Orthorhombic W3Ta4Mo5 from first principles

W3Ta4Mo5 was built from WMo3 (Fm-3m) by replacing 44.4% of the Mo by Ta in an ordered pattern.

The geometry is from r2SCAN (500 eV cutoff) under symmetry constraints. Values from the hybrid HSE06, PBEsol and the machine-learned potential PET-OMAD-S follow a separate relaxation.

Computing times, on virtual CPUs of a shared AMD EPYC server
Method | k-points | One run
r2SCAN | 7×7×7 | 2.5 min on 1 CPU
PBEsol | 7×7×7 | 2.1 min on 1 CPU
r2SCAN+SOC | 7×7×7 | 2.4 min on 4 CPUs
HISS | 7×7×7 | 72 s on 16 CPUs
HSE06 | 7×7×7 | 76 s on 16 CPUs
PET-OMAD-S | n/a | under 1 s on 1 CPU
One run is the wall time to compute the 12-atom cell from scratch, at fixed geometry with those k-points, plus any analysis of its bands, orbitals and charges, which differs between methods.

HSE06 tends to make a metal's bands too wide and its moments too large, so a GGA is often nearer to measurement. The density of states is a broadened average over interpolated bands, and can be 20% or more from the value at the Fermi level itself.

The crystal is orthorhombic, Imm2 (No. 44), with a = 4.522 Å, b = 13.569 Å, c = 6.399 Å. Its sites are Mo 2b (0, 1/2, 0.498), 4d (0, 0.1678, 0.501), 4d (0, 0.3331, 0.250); Ta 4d (0, 0.3337, 0.750), 2a (0, 0, 0.750), 2a (0, 0, 0.250); W 4d (0, 0.1682, 0.998), 2b (0, 1/2, 0.004).

Formation energy (eV/atom): r2SCAN gives −0.121, HSE06 gives −0.123, PBEsol gives −0.120, PET-OMAD-S gives −0.099
Volume per atom (Å³): r2SCAN gives 16.36, HSE06 gives 16.23, PBEsol gives 16.07, PET-OMAD-S gives 16.09
Bulk modulus (GPa): HSE06 gives 272, PBEsol gives 268, PET-OMAD-S gives 242
Density of states within 0.4 eV of E_F (states/eV per atom): r2SCAN gives 0.49, HSE06 gives 0.42, PBEsol gives 0.50
Shear modulus (GPa): HSE06 gives 106, PBEsol gives 113, PET-OMAD-S gives 81
Debye temperature from elasticity (K): HSE06 gives 350, PBEsol gives 361, PET-OMAD-S gives 306

It has no band gap in r2SCAN. It has none in HISS or HSE06 either.

At 0 K, r2SCAN finds no imaginary vibration at the zone centre. Its r2SCAN energy of mixing from WMo3 and WTa3 in the Fm-3m structure is −103 meV/atom.